Crystal record: Li2Ag4CoO4 (P42/nmc)

The starting structure is that of Li6ZnO4 (P42/nmc), with Zn replaced by Co, and the Li on one of its sites replaced by Ag.

VASP relaxed the atoms and the lattice in PBE+U, with PBE PAW potentials (Li_sv, O, Co, Ag), a 520 eV cutoff, Gaussian smearing of 0.05 eV, U = 3.32 eV on Co d and 3×3×5 k-points along the computed cell's own vectors. r2SCAN was run once at that geometry, with no U, from the same starting spins. The spins are collinear and spin–orbit coupling is left out, so no moment has an orbital part. An atom's moment is the part within a sphere round it, so the atoms' moments needn't add up to the cell's. In a test, such moments on V to Ni lay typically 0.2 to 0.4 μB from measured ordered moments. In a test, a search of spin orders like the one below ended with antiparallel spins for three in four known antiferromagnets, and with parallel ones for seven in eight ferromagnets.

Computing times, on virtual CPUs of a shared Intel Xeon server
Method | k-points | Work | Runs | Total CPU time
PBE+U (VASP) | 3×3×5 | 1 cell of 22 atoms, relaxed | 4 | 74 min
r2SCAN (VASP) | 3×3×5 | 1 cell of 22 atoms, fixed geometry | 1 | 26 min
A total includes any relaxation, mostly from another method's geometry, and further runs for band edges, spin states, other properties or references, whose cells and meshes can differ.

In a metal, r2SCAN tends to overstate moments. The PBE+U formation energy is against the pure elements, each relaxed by the same method but with no U on Co. It includes the fitted corrections of Wang et al. (2021) that the Materials Project uses: −0.687 eV for each O and −1.638 eV for each Co. In a test on known compounds, such values lay typically 0.05 eV per atom from measured enthalpies, and over 0.18 in one case of ten. It doesn't show whether the crystal is stable against other compounds.

Property | Method and value
Net spin moment of the 22-atom cell | PBE+U gives 6.19 μB, r2SCAN gives 6.34 μB
Formation energy | PBE+U gives −0.841 eV/atom
Volume | PBE+U gives 12.69 Å³ per atom

In PBE+U the state given has parallel spins, and no gap or one of under 0.1 eV. Its spins started with sizes of 4 μB on Co. The crystal was first relaxed from a start with parallel spins, and one other pattern of signs was then tried at that geometry. The first state is the one given. The other had antiparallel spins that cancel, and lay 2 meV per atom of Co above it. So small a difference leaves the true order open. The relaxation kept the symmetry of the atoms and their starting spins. Any distortions of under 0.02 Å were then averaged out.

The crystal is tetragonal (P42/nmc). Its 22-atom cell in extended XYZ format, in Å:
22
Lattice="7.3333 0 0 0 7.3333 0 0 0 5.1914" pbc="T T T"
Li 0 3.667 1.764
Li 3.667 0 0.832
Li 3.667 0 3.427
Li 0 3.667 4.36
O 5.363 0 1.895
O 3.667 1.696 4.49
O 1.696 3.667 0.701
O 0 1.971 3.297
O 0 5.363 3.297
O 3.667 5.637 4.49
O 1.971 0 1.895
O 5.637 3.667 0.701
Co 3.667 3.667 0
Co 0 0 2.596
Ag 2.302 5.031 2.596
Ag 1.365 1.365 0
Ag 5.969 5.969 0
Ag 5.031 2.302 2.596
Ag 1.365 5.969 0
Ag 2.302 2.302 2.596
Ag 5.031 5.031 2.596
Ag 5.969 1.365 0

Spin moments in μB, in the same order of atoms:
PBE+U: 0.00 0.00 0.00 0.00 0.06 0.06 0.06 0.06 0.06 0.06 0.06 0.06 2.71 2.71 0.01 0.01 0.01 0.01 0.01 0.01 0.01 0.01
r2SCAN: 0.00 0.00 0.00 0.00 0.09 0.09 0.09 0.09 0.09 0.09 0.09 0.09 2.69 2.69 0.01 0.01 0.01 0.01 0.01 0.01 0.01 0.01